Computed properties of SnPt2Se6 (P-31m)

The starting structure is that of PtSe2 (P-3m1), with 1/3 of the Pt replaced by Sn in one ordered arrangement.

How was it computed?
r2SCAN+D3(BJ): meta-GGA DFT (VASP), gave the structure
HSE06+D3(BJ): hybrid DFT (VASP), at the r2SCAN+D3(BJ) geometry
rev-vdW-DF2: plane-wave DFT (VASP), relaxed for itself
LDA+SOC: plane-wave DFT (GPAW), at the r2SCAN+D3(BJ) geometry

Computing times, on virtual CPUs of a shared AMD EPYC server
Method | k-points | One run
r2SCAN+D3(BJ) (VASP) | 5×5×5 | not given
rev-vdW-DF2 (VASP) | 5×5×5 | not given
LDA+SOC (GPAW) | 5×5×5 | 3 min on 4 CPUs
SCAN (GPAW) | 5×5×5 | 12 min on 8 CPUs
MVS (VASP) | 5×5×5 | not given
HSE06+D3(BJ) (VASP) | 3×3×3 | not given
One run is the wall time to compute the 9-atom cell from scratch, at fixed geometry with those k-points, plus any analysis of its bands, orbitals and charges, which differs between methods.

Where are the atoms?
Trigonal, P-31m (No. 162), with a = 6.467 Å, c = 5.948 Å
Se 6k (0, 0.3545, 0.236)
Sn 1a (0, 0, 0)
Pt 2c (1/3, 2/3, 0)

Sn has 6 Se at 2.69 Å; Pt has 6 Se at 2.52 Å.

What is known of its stability?
At 0 K, rev-vdW-DF2 finds no imaginary vibration at the zone centre.

What does the calculation predict?
Property | Method and value
Band gap (eV) | r2SCAN+D3(BJ) gives 0.76, HSE06+D3(BJ) gives 1.13, rev-vdW-DF2 gives 0.26, LDA+SOC gives 0.46
Formation energy (eV/atom) | r2SCAN+D3(BJ) gives −0.457, rev-vdW-DF2 gives −0.373
Volume per atom (Å³) | r2SCAN+D3(BJ) gives 23.93, rev-vdW-DF2 gives 23.94
Bulk modulus (GPa) | r2SCAN+D3(BJ) gives 35, rev-vdW-DF2 gives 31
Harmonic-mean hole mass (m_e) | r2SCAN+D3(BJ) gives 0.56
Shear modulus (GPa) | r2SCAN+D3(BJ) gives 18, rev-vdW-DF2 gives 16

In r2SCAN+D3(BJ) the gap is indirect; the valence edge is mainly Se p; the conduction edge is mainly Pt d and Se p. In Quantum ESPRESSO, rev-vdW-DF2 gives a band gap of 0.38 eV (while in VASP it gives 0.26 eV).